Relaxed structures: MnAlB

Films of MnAlB with (010) faces were cut to different thicknesses. Each has the bulk's composition, and bare surfaces. Indices refer to the conventional cell of the ordered crystal (C2/m). The in-plane lattice was held at the bulk's, and all atoms relaxed.

The (010) surface of MnAlB (C2/m), 4.4 Å film, spin-polarized, relaxed in r2SCAN:
18
Lattice="5.6004 0.0056 0 -0.1942 7.528 0 0 0 15.9065" pbc="T T F"
Al 1.964 2.645 6.345
Al 3.442 4.888 6.345
B 5.141 0.665 6.371
B 0.265 6.869 6.371
Mn 4.77 2.645 6.475
Mn 0.636 4.889 6.475
Al 3.495 1.049 7.953
Mn 0.736 1.123 7.953
B 0.598 3.259 7.953
B 4.808 4.275 7.953
Mn 4.67 6.411 7.953
Al 1.912 6.485 7.953
Mn 4.77 2.645 9.431
Mn 0.636 4.889 9.431
B 5.141 0.665 9.535
B 0.265 6.869 9.535
Al 1.964 2.645 9.561
Al 3.442 4.888 9.561

The (010) surface of MnAlB (C2/m), 4.4 Å film, spin-polarized, relaxed in PBEsol:
18
Lattice="5.615 0 0 -0.2022 7.5159 0 0 0 15.9065" pbc="T T F"
Al 1.948 2.704 6.32
Al 3.465 4.812 6.32
Mn 4.802 2.601 6.583
Mn 0.611 4.915 6.583
B 4.961 0.577 6.705
B 0.452 6.939 6.705
Mn 0.825 1.076 7.953
Al 3.308 1.141 7.953
B 0.6 3.261 7.953
B 4.813 4.255 7.953
Al 2.105 6.375 7.953
Mn 4.588 6.44 7.953
B 4.961 0.577 9.201
B 0.452 6.939 9.201
Mn 4.802 2.601 9.323
Mn 0.611 4.915 9.323
Al 1.948 2.704 9.586
Al 3.465 4.812 9.586

The (010) surface of MnAlB (C2/m), 5.8 Å film, spin-polarized, relaxed in PBEsol:
24
Lattice="5.615 0 0 -0.2022 7.5159 0 0 0 17.3598" pbc="T T F"
Al 1.957 2.696 6.352
Al 3.456 4.82 6.352
B 5.084 0.652 6.576
Mn 4.806 2.655 6.618
Mn 0.607 4.861 6.618
B 0.329 6.864 6.576
Al 3.408 1.086 7.853
Al 2.005 6.43 7.853
Mn 0.803 1.076 7.963
B 0.588 3.217 8.006
B 4.825 4.299 8.006
Mn 4.609 6.44 7.963
B 4.926 0.541 9.354
Mn 4.711 2.682 9.396
Mn 0.702 4.834 9.396
B 0.487 6.975 9.354
Al 2.106 2.672 9.507
Al 3.307 4.844 9.507
Mn 0.708 1.103 10.742
Mn 4.705 6.413 10.742
B 0.43 3.106 10.784
B 4.983 4.41 10.784
Al 3.557 1.062 11.008
Al 1.856 6.453 11.008

The (010) surface of MnAlB (C2/m), 7.3 Å film, spin-polarized, relaxed in r2SCAN:
30
Lattice="5.6004 0.0056 0 -0.1942 7.528 0 0 0 18.8131" pbc="T T F"
B 5.199 0.691 6.316
Al 1.903 2.612 6.291
Al 3.503 4.922 6.291
B 0.207 6.843 6.316
Mn 4.766 2.676 6.446
Mn 0.64 4.857 6.446
Al 3.512 1.054 7.783
Al 1.894 6.479 7.783
Mn 0.73 1.125 7.97
B 0.57 3.236 7.979
B 4.836 4.298 7.979
Mn 4.676 6.409 7.97
B 4.929 0.548 9.407
Al 2.097 2.668 9.407
Mn 4.714 2.671 9.407
Mn 0.692 4.863 9.407
Al 3.309 4.866 9.407
B 0.477 6.986 9.407
Mn 0.73 1.125 10.843
B 0.57 3.236 10.834
B 4.836 4.298 10.834
Mn 4.676 6.409 10.843
Al 3.512 1.054 11.031
Al 1.894 6.479 11.031
Mn 4.766 2.676 12.367
Mn 0.64 4.857 12.367
B 5.199 0.691 12.497
Al 1.903 2.612 12.523
Al 3.503 4.922 12.523
B 0.207 6.843 12.497

The (010) surface of MnAlB (C2/m), 7.3 Å film, spin-polarized, relaxed in PBEsol:
30
Lattice="5.615 0 0 -0.2022 7.5159 0 0 0 18.8131" pbc="T T F"
Al 1.957 2.688 6.335
Al 3.456 4.828 6.335
B 5.077 0.641 6.589
Mn 4.794 2.633 6.603
Mn 0.619 4.883 6.603
B 0.336 6.875 6.589
Al 3.419 1.082 7.87
Al 1.993 6.434 7.87
Mn 0.793 1.085 7.976
B 0.567 3.22 7.978
B 4.846 4.295 7.978
Mn 4.62 6.431 7.976
B 4.951 0.559 9.407
Al 2.075 2.682 9.407
Mn 4.725 2.67 9.407
Mn 0.688 4.846 9.407
Al 3.337 4.834 9.407
B 0.461 6.957 9.407
Mn 0.793 1.085 10.837
B 0.567 3.22 10.835
B 4.846 4.295 10.835
Mn 4.62 6.431 10.837
Al 3.419 1.082 10.943
Al 1.993 6.434 10.943
B 5.077 0.641 12.224
Mn 4.794 2.633 12.21
Mn 0.619 4.883 12.21
B 0.336 6.875 12.224
Al 1.957 2.688 12.478
Al 3.456 4.828 12.478

The (010) surface of MnAlB (C2/m), 8.7 Å film, spin-polarized, relaxed in r2SCAN:
36
Lattice="5.6004 0.0056 0 -0.1942 7.528 0 0 0 20.2663" pbc="T T F"
B 5.187 0.687 6.299
Al 1.901 2.612 6.278
Al 3.506 4.921 6.278
B 0.22 6.847 6.299
Mn 4.76 2.671 6.431
Mn 0.646 4.863 6.431
Al 3.516 1.055 7.781
Al 1.89 6.478 7.781
Mn 0.734 1.125 7.946
Mn 4.672 6.409 7.946
B 0.56 3.235 7.965
B 4.846 4.299 7.965
B 4.955 0.568 9.41
Al 2.068 2.683 9.383
Mn 4.718 2.67 9.408
Mn 0.688 4.864 9.408
Al 3.339 4.85 9.383
B 0.451 6.966 9.41
Mn 0.786 1.1 10.858
Al 3.436 1.086 10.883
B 0.548 3.202 10.856
B 4.858 4.332 10.856
Al 1.97 6.447 10.883
Mn 4.621 6.434 10.858
B 4.943 0.535 12.301
Mn 4.769 2.645 12.32
Mn 0.637 4.889 12.32
B 0.463 6.999 12.301
Al 1.987 2.714 12.485
Al 3.419 4.819 12.485
Mn 0.743 1.099 13.835
Mn 4.663 6.435 13.835
Al 3.603 1.157 13.988
B 0.317 3.083 13.967
B 5.09 4.451 13.967
Al 1.803 6.376 13.988

The (010) surface of MnAlB (C2/m), 8.7 Å film, spin-polarized, relaxed in PBEsol:
36
Lattice="5.615 0 0 -0.2022 7.5159 0 0 0 20.2663" pbc="T T F"
Al 1.957 2.695 6.339
Al 3.456 4.821 6.339
B 5.064 0.634 6.607
Mn 4.791 2.635 6.606
Mn 0.622 4.88 6.606
B 0.349 6.882 6.607
Al 3.409 1.089 7.868
Al 2.004 6.427 7.868
Mn 0.801 1.085 7.97
B 0.564 3.218 7.981
B 4.849 4.298 7.981
Mn 4.612 6.43 7.97
B 4.972 0.564 9.388
Al 2.056 2.688 9.417
Mn 4.731 2.669 9.418
Mn 0.682 4.847 9.418
Al 3.357 4.828 9.417
B 0.441 6.952 9.388
Mn 0.783 1.089 10.848
Al 3.458 1.07 10.849
Al 1.954 6.446 10.849
Mn 4.629 6.427 10.848
B 0.542 3.194 10.879
B 4.871 4.322 10.879
B 4.95 0.54 12.285
Mn 4.713 2.673 12.296
Mn 0.699 4.843 12.296
B 0.463 6.976 12.285
Al 2.105 2.669 12.398
Al 3.308 4.847 12.398
Mn 0.723 1.122 13.66
B 0.45 3.124 13.659
B 4.963 4.392 13.659
Mn 4.69 6.393 13.66
Al 3.557 1.063 13.928
Al 1.856 6.453 13.928
